Relaxed structures: In2GaAlO6

In In2GaAlO6, every In atom was replaced by Sc or Lu. Each began in the structure of In2GaAlO6, and the atoms and the lattice relaxed within its symmetry.

Lu2GaAlO6 (R3), relaxed in PBEsol (VASP):
{"group": "R3", "cell": {"a": 5.25, "c": 13.966}, "sites": [["Al", "3a", 0, 0, 0.6506], ["Ga", "3a", 0, 0, 0.8572], ["Lu", "3a", 0, 0, 0.1433], ["Lu", "3a", 0, 0, 0.3588], ["O", "9b", 0.0077, 0.7289, 0.7464], ["O", "9b", 0.0129, 0.3351, 0.2503]]}

Lu2GaAlO6 (R3), held on the lattice of In2GaAlO6, relaxed in PBEsol (VASP):
{"group": "R3", "cell": {"a": 5.237, "c": 13.76}, "sites": [["Al", "3a", 0, 0, 0.3499], ["Ga", "3a", 0, 0, 0.1425], ["Lu", "3a", 0, 0, 0.6399], ["Lu", "3a", 0, 0, 0.8572], ["O", "9b", 0.0022, 0.3466, 0.0832], ["O", "9b", 0.0632, 0.6748, 0.9203]]}
